Relaxed structures: KSc2F7

In KSc2F7, every Sc atom was replaced by Al or Y. Each began in the structure of KSc2F7, and the atoms and the lattice relaxed within its symmetry.

KSc2F7 (Cmmm), relaxed in LDA (Quantum ESPRESSO):
{"group": "Cmmm", "cell": {"a": 6.421, "b": 10.344, "c": 3.975}, "sites": [["F", "2c", 0, 0.5, 0.5], ["F", "4i", 0, 0.2938, 0], ["F", "8q", 0.1891, 0.1427, 0.5], ["K", "2a", 0, 0, 0], ["Sc", "4j", 0, 0.3059, 0.5]]}

KSc2F7 (Cmmm), relaxed in mBEEF (VASP):
{"group": "Cmmm", "cell": {"a": 6.593, "b": 10.724, "c": 4.085}, "sites": [["F", "2c", 0, 0.5, 0.5], ["F", "4i", 0, 0.2988, 0], ["F", "8q", 0.1891, 0.1451, 0.5], ["K", "2a", 0, 0, 0], ["Sc", "4j", 0, 0.307, 0.5]]}

KAl2F7 (Cmmm), unstable to distortion according to a learned potential, relaxed in PBEsol (our DFT code):
{"group": "Cmmm", "cell": {"a": 5.952, "b": 10.374, "c": 3.628}, "sites": [["Al", "4j", 0, 0.3158, 0.5], ["F", "2c", 0, 0.5, 0.5], ["F", "4i", 0, 0.3052, 0], ["F", "8q", 0.1954, 0.1485, 0.5], ["K", "2a", 0, 0, 0]]}

KAl2F7 (Cmmm), unstable to distortion according to a learned potential, relaxed in LDA (Quantum ESPRESSO):
{"group": "Cmmm", "cell": {"a": 5.909, "b": 10.045, "c": 3.589}, "sites": [["Al", "4j", 0, 0.3127, 0.5], ["F", "2c", 0, 0.5, 0.5], ["F", "4i", 0, 0.3037, 0], ["F", "8q", 0.1931, 0.1472, 0.5], ["K", "2a", 0, 0, 0]]}

KY2F7 (Cmmm), relaxed in PBEsol (our DFT code):
{"group": "Cmmm", "cell": {"a": 6.969, "b": 11.169, "c": 4.316}, "sites": [["F", "2c", 0, 0.5, 0.5], ["F", "4i", 0, 0.288, 0], ["F", "8q", 0.1892, 0.1431, 0.5], ["K", "2a", 0, 0, 0], ["Y", "4j", 0, 0.3055, 0.5]]}

KY2F7 (Cmmm), relaxed in LDA (Quantum ESPRESSO):
{"group": "Cmmm", "cell": {"a": 6.881, "b": 10.897, "c": 4.243}, "sites": [["F", "2c", 0, 0.5, 0.5], ["F", "4i", 0, 0.2777, 0], ["F", "8q", 0.1903, 0.1401, 0.5], ["K", "2a", 0, 0, 0], ["Y", "4j", 0, 0.3038, 0.5]]}

KY2F7 (Cmmm), relaxed in mBEEF (VASP):
{"group": "Cmmm", "cell": {"a": 7.035, "b": 11.223, "c": 4.333}, "sites": [["F", "2c", 0, 0.5, 0.5], ["F", "4i", 0, 0.2888, 0], ["F", "8q", 0.1895, 0.1429, 0.5], ["K", "2a", 0, 0, 0], ["Y", "4j", 0, 0.3059, 0.5]]}

KY2F7 (Cmmm), held on the lattice of KSc2F7, relaxed in r2SCAN (our DFT code):
{"group": "Cmmm", "cell": {"a": 6.525, "b": 10.59, "c": 4.043}, "sites": [["F", "2c", 0, 0.5, 0.5], ["F", "4i", 0, 0.2542, 0], ["F", "8q", 0.1888, 0.1308, 0.5], ["K", "2a", 0, 0, 0], ["Y", "4j", 0, 0.3031, 0.5]]}

KY2F7 (Cmmm), held on the lattice of KSc2F7, relaxed in PBEsol (our DFT code):
{"group": "Cmmm", "cell": {"a": 6.507, "b": 10.585, "c": 4.035}, "sites": [["F", "2c", 0, 0.5, 0.5], ["F", "4i", 0, 0.2547, 0], ["F", "8q", 0.1888, 0.1312, 0.5], ["K", "2a", 0, 0, 0], ["Y", "4j", 0, 0.3032, 0.5]]}

KY2F7 (Cmmm), held on the lattice of KSc2F7, relaxed in LDA (Quantum ESPRESSO):
{"group": "Cmmm", "cell": {"a": 6.421, "b": 10.344, "c": 3.975}, "sites": [["F", "2c", 0, 0.5, 0.5], ["F", "4i", 0, 0.2494, 0], ["F", "8q", 0.1889, 0.1283, 0.5], ["K", "2a", 0, 0, 0], ["Y", "4j", 0, 0.302, 0.5]]}

KY2F7 (Cmmm), held on the lattice of KSc2F7, relaxed in mBEEF (VASP):
{"group": "Cmmm", "cell": {"a": 6.592, "b": 10.726, "c": 4.085}, "sites": [["F", "2c", 0, 0.5, 0.5], ["F", "4i", 0, 0.2603, 0], ["F", "8q", 0.1891, 0.1329, 0.5], ["K", "2a", 0, 0, 0], ["Y", "4j", 0, 0.3042, 0.5]]}
